Crystal record: TaRu5Si4 (P4/mmm)

TaRu5Si4 was derived from MoRu5Si4 (P4/mmm) by replacing Mo by Ta.

How was it computed?
r2SCAN: meta-GGA DFT (our DFT code), gave the structure
HSE06: hybrid DFT (our DFT code), relaxed for itself
PBEsol: plane-wave DFT (our DFT code), relaxed for itself
PET-MAD-S 1.6: machine-learned potential, relaxed for itself

Computing times, on virtual CPUs of a shared AMD EPYC server
Method | k-points | One run
r2SCAN (our DFT code) | 11×11×2 | 41 s on 1 CPU
r2SCAN (VASP) | 11×11×2 | not given
PBEsol (our DFT code) | 11×11×2 | 20 s on 1 CPU
r2SCAN+SOC (our DFT code) | 11×11×2 | 4.8 min on 4 CPUs
HSE06 (our DFT code) | 10×10×2 | 39 s on 4 CPUs
PET-MAD-S 1.6 | n/a | under 1 s on 1 CPU
One run is the wall time to compute the 10-atom cell from scratch, at fixed geometry with those k-points, plus any analysis of its bands, orbitals and charges, which differs between methods.

HSE06 tends to make a metal's bands too wide and its moments too large, so a GGA is often nearer to measurement. The density of states is a broadened average over interpolated bands, and can be 20% or more from the value at the Fermi level itself.

Where are the atoms?
Tetragonal, P4/mmm (No. 123), with a = 2.908 Å, c = 15.372 Å
Si 2g (0, 0, 0.2107), 2g (0, 0, 0.4041)
Ta 1a (0, 0, 0)
Ru 1d (1/2, 1/2, 1/2), 2h (1/2, 1/2, 0.1241), 2h (1/2, 1/2, 0.3119)

What is known of its stability?
At 0 K, PBEsol finds an imaginary vibration in a supercell of 500 atoms, which may only come from too few k-points.

What does the calculation predict?
Property | r2SCAN | HSE06 | PBEsol | PET-MAD-S 1.6
Formation energy (eV/atom) | −0.623 | −0.786 | −0.661 | −0.621
Volume per atom (Å³) | 13.00 | 12.84 | 12.91 | 13.00
Bulk modulus (GPa) | n/a | n/a | 277 | 225
Density of states at E_F (states/eV per atom) | 0.30 | 0.30 | 0.33 | n/a
Shear modulus (GPa) | n/a | n/a | 96 | 105
Debye temperature from elasticity (K) | n/a | n/a | 435 | 453

It has no band gap in r2SCAN, and the states at the Fermi level are mainly Ru d and Ta d. It has none in HSE06 either. With 15×15×3 k-points in place of 11×11×2, r2SCAN gives a density of states at E_F of 0.37 states/eV per atom.